Relaxed structures: Sn2Ge3Te5

Biaxial strain was applied to Sn2Ge3Te5 in the (001) plane. Positive strain is tensile. Indices refer to the conventional cell of the ordered crystal (Cm). The atoms and the rest of the lattice relaxed, so that the only stress is the imposed one.

Sn2Ge3Te5 (Cm), relaxed in PBE (GPAW):
{"group": "Cm", "cell": {"a": 14.528, "b": 4.333, "c": 11.102, "beta": 120.64}, "sites": [["Ge", "2a", 0.1007, 0.5, 0.4105], ["Ge", "2a", 0.1995, 0, 0.7995], ["Ge", "2a", 0.3979, 0, 0.5993], ["Sn", "2a", 0, 0, 0.9979], ["Sn", "2a", 0.2993, 0.5, 0.2069], ["Te", "2a", 0.0081, 0, 0.486], ["Te", "2a", 0.1018, 0.5, 0.8625], ["Te", "2a", 0.1976, 0, 0.2918], ["Te", "2a", 0.301, 0.5, 0.6686], ["Te", "2a", 0.3941, 0, 0.072]]}

Sn2Ge3Te5 (Cm), +0.8% biaxial strain in the (001) plane, relaxed in PBE (GPAW):
{"group": "Cm", "cell": {"a": 14.643, "b": 4.367, "c": 11.04, "beta": 120.8}, "sites": [["Ge", "2a", 0.1047, 0.5, 0.402], ["Ge", "2a", 0.302, 0.5, 0.2005], ["Ge", "2a", 0.4015, 0, 0.5921], ["Sn", "2a", 0.0011, 0, 0.0028], ["Sn", "2a", 0.2015, 0, 0.7948], ["Te", "2a", 0.1034, 0.5, 0.9253], ["Te", "2a", 0.1986, 0, 0.3312], ["Te", "2a", 0.3001, 0.5, 0.7075], ["Te", "2a", 0.397, 0, 0.1356], ["Te", "2a", 0.4899, 0.5, 0.5133]]}

Sn2Ge3Te5 (Cm), +1.6% biaxial strain in the (001) plane, relaxed in PBE (GPAW):
{"group": "Cm", "cell": {"a": 14.766, "b": 4.402, "c": 10.628, "beta": 119.22}, "sites": [["Ge", "2a", 0.0872, 0.5, 0.3901], ["Ge", "2a", 0.1877, 0, 0.7774], ["Ge", "2a", 0.3835, 0, 0.5847], ["Sn", "2a", 0.2916, 0.5, 0.1905], ["Sn", "2a", 0.4952, 0.5, 0.9846], ["Te", "2a", 0.0138, 0, 0.4978], ["Te", "2a", 0.1132, 0.5, 0.8787], ["Te", "2a", 0.2068, 0, 0.3063], ["Te", "2a", 0.3076, 0.5, 0.6843], ["Te", "2a", 0.4133, 0, 0.1005]]}

Sn2Ge3Te5 (Cm), +2.4% biaxial strain in the (001) plane, relaxed in PBE (GPAW) (doubtful):
{"group": "Cm", "cell": {"a": 14.884, "b": 4.437, "c": 10.58, "beta": 119.17}, "sites": [["Ge", "2a", 0.0865, 0.5, 0.39], ["Ge", "2a", 0.1871, 0, 0.7777], ["Ge", "2a", 0.3824, 0, 0.5847], ["Sn", "2a", 0.2911, 0.5, 0.1903], ["Sn", "2a", 0.4946, 0.5, 0.9847], ["Te", "2a", 0.0148, 0, 0.4978], ["Te", "2a", 0.1138, 0.5, 0.8791], ["Te", "2a", 0.2073, 0, 0.3054], ["Te", "2a", 0.3082, 0.5, 0.6845], ["Te", "2a", 0.4141, 0, 0.1007]]}

Sn2Ge3Te5 (Cm), +2.4% biaxial strain in the (001) plane, other dimensions held, relaxed in PBE (GPAW):
{"group": "Cm", "cell": {"a": 14.876, "b": 4.437, "c": 11.172, "beta": 121.23}, "sites": [["Ge", "2a", 0.0985, 0.5, 0.4086], ["Ge", "2a", 0.1948, 0, 0.8012], ["Ge", "2a", 0.3926, 0, 0.5982], ["Sn", "2a", 0.2989, 0.5, 0.206], ["Sn", "2a", 0.4971, 0.5, 0.9989], ["Te", "2a", 0.0132, 0, 0.4856], ["Te", "2a", 0.1028, 0.5, 0.8644], ["Te", "2a", 0.2027, 0, 0.2908], ["Te", "2a", 0.3024, 0.5, 0.6676], ["Te", "2a", 0.3971, 0, 0.0737]]}
